Relaxed structures: Ba2Sn3S8

One point defect at a time was put into Ba2Sn3S8: S vacancy (site 1 of 3); Sn vacancy (site 2 of 2). The perfect cell has 26 atoms. Its lattice was held, and the atoms relaxed.

Ba2Sn3S8 (C2/m), relaxed in HSE06:
{"group": "C2/m", "cell": {"a": 14.969, "b": 7.677, "c": 6.598, "beta": 108.6}, "sites": [["Ba", "4i", 0.2307, 0.5, 0.1689], ["S", "4i", 0.0987, 0, 0.4011], ["S", "4i", 0.112, 0.5, 0.4769], ["S", "8j", 0.0979, 0.2277, 0.8899], ["Sn", "2a", 0, 0, 0], ["Sn", "4h", 0, 0.2598, 0.5]]}

Ba2Sn3S8 (C2/m), relaxed in PBEsol:
{"group": "C2/m", "cell": {"a": 14.791, "b": 7.615, "c": 6.59, "beta": 108.34}, "sites": [["Ba", "4i", 0.2314, 0.5, 0.1695], ["S", "4i", 0.1011, 0, 0.4018], ["S", "4i", 0.1155, 0.5, 0.4825], ["S", "8j", 0.0992, 0.2307, 0.8909], ["Sn", "2a", 0, 0, 0], ["Sn", "4h", 0, 0.2588, 0.5]]}

A neutral S vacancy (site 1 of 3) in Ba2Sn3S8 (C2/m), 26-atom cell, relaxed in HSE06:
25
Lattice="0 -7.6769 0 -7.4844 3.8385 -0.0016 4.2103 0 -12.5054" pbc="T T T"
S 2.38 -1.718 -12.1
S 2.572 -5.977 -11.67
Ba -0.18 -0.094 -11.461
Sn -3.927 1.885 -9.464
S -2.491 -0.393 -9.41
Sn 2.882 -5.468 -9.175
S 1.477 -3.492 -9.238
S 1.342 0.302 -8.702
Ba -0.992 -3.859 -7.328
S -3.662 -2.167 -6.895
S -3.644 2.107 -6.803
Sn 2.094 -0.035 -6.263
S 0.445 -5.908 -5.553
S 0.408 -1.783 -5.581
Ba -2.291 -0.017 -5.27
S -4.776 -3.874 -3.713
S -4.653 -0.019 -3.2
Sn -6.373 1.81 -3.152
Sn -6.415 -1.827 -3.132
S -0.644 -3.81 -2.976
S -0.683 0.087 -2.658
Ba -3.086 -3.968 -1.066
S -5.853 -2.189 -0.666
S -5.88 2.065 -0.644
Sn -0.21 -0.048 -0.287

A neutral S vacancy (site 1 of 3) in Ba2Sn3S8 (C2/m), 26-atom cell, relaxed in PBEsol:
25
Lattice="0 -7.6147 0 -7.3954 3.8073 -0.0044 4.1556 0 -12.5085" pbc="T T T"
S 2.349 -1.743 -12.064
S 2.527 -5.91 -11.674
Ba -0.178 -0.098 -11.454
Sn -3.918 1.958 -9.482
S -2.426 -0.331 -9.378
S 1.415 -3.428 -9.263
Sn 2.858 -5.392 -9.18
S 1.325 0.272 -8.735
Ba -1.004 -3.835 -7.365
S -3.606 -2.135 -6.902
S -3.604 2.061 -6.818
Sn 2.053 -0.045 -6.274
S 0.408 -5.849 -5.574
S 0.371 -1.807 -5.588
Ba -2.26 -0.016 -5.264
S -4.682 -3.837 -3.728
S -4.56 -0.008 -3.172
Sn -6.318 1.804 -3.151
Sn -6.325 -1.828 -3.146
S -0.677 -3.805 -2.997
S -0.693 0.047 -2.645
Ba -3.06 -3.949 -1.068
S -5.745 -2.163 -0.667
S -5.782 2.01 -0.636
Sn -0.182 -0.054 -0.256

A neutral S vacancy (site 1 of 3) in Ba2Sn3S8 (C2/m), 26-atom cell, relaxed in r2SCAN:
25
Lattice="0 -7.6816 0 -7.5114 3.8408 -0.0095 4.2122 0 -12.529" pbc="T T T"
S 2.399 -1.735 -12.113
S 2.584 -5.967 -11.691
Ba -0.174 -0.097 -11.483
Sn -3.936 1.898 -9.499
S -2.505 -0.374 -9.432
S 1.476 -3.472 -9.264
Sn 2.879 -5.463 -9.188
S 1.299 0.324 -8.714
Ba -1.019 -3.877 -7.386
S -3.688 -2.168 -6.915
S -3.687 2.088 -6.828
Sn 2.079 -0.041 -6.281
S 0.437 -5.898 -5.57
S 0.394 -1.806 -5.603
Ba -2.296 -0.019 -5.284
S -4.789 -3.876 -3.736
S -4.667 -0.015 -3.21
Sn -6.41 1.812 -3.167
Sn -6.439 -1.832 -3.148
S -0.659 -3.818 -2.973
S -0.694 0.079 -2.648
Ba -3.106 -3.977 -1.069
S -5.863 -2.18 -0.667
S -5.895 2.048 -0.644
Sn -0.189 -0.049 -0.269

A neutral Sn vacancy (site 2 of 2) in Ba2Sn3S8 (C2/m), 26-atom cell, relaxed in HSE06:
25
Lattice="0 -7.6769 0 -7.4844 3.8385 -0.0016 4.2103 0 -12.5054" pbc="T T T"
S 2.373 -1.125 -11.879
S 2.005 -5.434 -11.034
Ba -0.433 0.207 -11.008
S -2.222 -4.703 -10.217
S 1.383 -3.724 -10.071
Sn 3.158 -1.939 -9.379
S -2.552 0.114 -8.688
S 1.053 -0.865 -8.543
Ba -0.736 -3.631 -7.752
S -3.174 -1.596 -7.726
S -3.542 2.713 -6.881
Sn 1.836 -0.215 -6.188
S 0.539 -5.896 -5.738
S 0.267 -1.91 -5.434
Ba -2.322 0.169 -5.397
S -4.783 -3.905 -3.7
S -4.713 -0.18 -3.377
Sn 1.053 -5.84 -3.126
Sn 1.053 -2.188 -3.126
S -0.666 -4.019 -2.877
S -0.596 -0.067 -2.554
Ba -3.058 -3.67 -0.858
S -5.646 1.929 -0.82
S -5.918 -2.057 -0.516
Sn -7.215 3.623 -0.066

A neutral Sn vacancy (site 2 of 2) in Ba2Sn3S8 (C2/m), 26-atom cell, relaxed in PBEsol:
25
Lattice="0 -7.6147 0 -7.3954 3.8073 -0.0044 4.1556 0 -12.5085" pbc="T T T"
S 2.314 -1.127 -11.851
S 1.973 -5.456 -11.06
Ba -0.469 0.184 -11.011
S -2.134 -4.681 -10.223
S 1.337 -3.724 -10.129
Sn 3.117 -1.917 -9.381
S -2.499 0.083 -8.638
S 0.972 -0.873 -8.544
Ba -0.693 -3.624 -7.756
S -3.135 -1.648 -7.708
S -3.476 2.68 -6.916
Sn 1.81 -0.181 -6.204
S 0.488 -5.8 -5.723
S 0.237 -1.886 -5.448
Ba -2.294 0.155 -5.401
S -4.691 -3.865 -3.713
S -4.617 -0.155 -3.354
Sn 1.039 -5.77 -3.127
Sn 1.039 -2.126 -3.127
S -0.701 -3.963 -2.904
S -0.627 -0.057 -2.546
Ba -3.024 -3.653 -0.857
S -5.554 1.921 -0.811
S -5.805 -1.993 -0.535
Sn -7.128 3.626 -0.055

A neutral Sn vacancy (site 2 of 2) in Ba2Sn3S8 (C2/m), 26-atom cell, relaxed in r2SCAN:
25
Lattice="0 -7.6816 0 -7.5114 3.8408 -0.0095 4.2122 0 -12.529" pbc="T T T"
S 2.369 -1.148 -11.902
S 2.029 -5.457 -11.062
Ba -0.443 0.201 -11.042
S -2.23 -4.686 -10.242
S 1.379 -3.76 -10.088
Sn 3.159 -1.94 -9.397
S -2.572 0.081 -8.715
S 1.037 -0.845 -8.561
Ba -0.75 -3.64 -7.761
S -3.222 -1.616 -7.741
S -3.562 2.693 -6.901
Sn 1.839 -0.202 -6.21
S 0.527 -5.882 -5.749
S 0.268 -1.909 -5.45
Ba -2.329 0.162 -5.4
S -4.792 -3.898 -3.723
S -4.725 -0.17 -3.385
Sn 1.053 -5.83 -3.132
Sn 1.053 -2.173 -3.132
S -0.681 -4.011 -2.889
S -0.613 -0.057 -2.551
Ba -3.077 -3.679 -0.874
S -5.673 1.932 -0.824
S -5.932 -2.041 -0.526
Sn -7.244 3.639 -0.064
